Cubic ZrCoNiZn from first principles

The starting structure is a calculated one from the Open Quantum Materials Database.

Structure relaxed by r2SCAN in our DFT code. Also run on that structure: the hybrid HSE06 (our DFT code). Relaxed separately: PBEsol (our DFT code) and the machine-learned potential MACE-MPA-0.

Computing times, on virtual CPUs of a shared Intel Xeon server
Method | k-points | One run
r2SCAN (our DFT code) | 10×10×10 | 48 s on 1 CPU
r2SCAN (VASP) | 10×10×10 | not given
PBEsol (our DFT code) | 10×10×10 | 31 s on 1 CPU
r2SCAN+rVV10 (our DFT code) | 10×10×10 | 18 s on 1 CPU
OFR2 (VASP) | 10×10×10 | not given
HSE06 (our DFT code) | 10×10×10 | 35 s on 6 CPUs
MACE-MPA-0 | n/a | under 1 s on 1 CPU
One run is the wall time to compute the 4-atom cell from scratch, at fixed geometry with those k-points, plus any analysis of its bands, orbitals and charges, which differs between methods.

The properties listed below are for a state with no moment on Co or Ni. The Fermi velocity is from interpolated bands, which at times puts it 10 to 20% too low. HSE06 tends to make a metal's bands too wide and its moments too large, so a GGA is often nearer to measurement. The density of states is a broadened average over interpolated bands, and can be 20% or more from the value at the Fermi level itself.

The crystal is cubic (F-43m). Its primitive cell in fractional coordinates:
a, b, c = 4.255, 4.255, 4.255 Å; α, β, γ = 60°, 60°, 60°
Co 0.75 0.75 0.75
Ni 0.25 0.25 0.25
Zn 0.5 0.5 0.5
Zr 0 0 0

Property | r2SCAN | HSE06 | PBEsol | MACE-MPA-0
Formation energy (eV/atom) | −0.261 | n/a | −0.334 | −0.313
Volume per atom (Å³) | 13.62 | n/a | 13.40 | 14.10
Bulk modulus (GPa) | n/a | n/a | n/a | 147
Density of states at E_F (states/eV per atom) | 0.81 | 0.65 | 0.83 | n/a
Highest phonon at Γ (cm⁻¹) | n/a | n/a | 233 | 211
Mean Fermi velocity (10⁵ m/s) | 3.1 | 4.0 | 3.2 | n/a

It has no band gap in r2SCAN, and the states at the Fermi level are mainly Co d and Ni d. It has none in HSE06 either.

At 0 K, PBEsol finds almost no stiffness against one strain.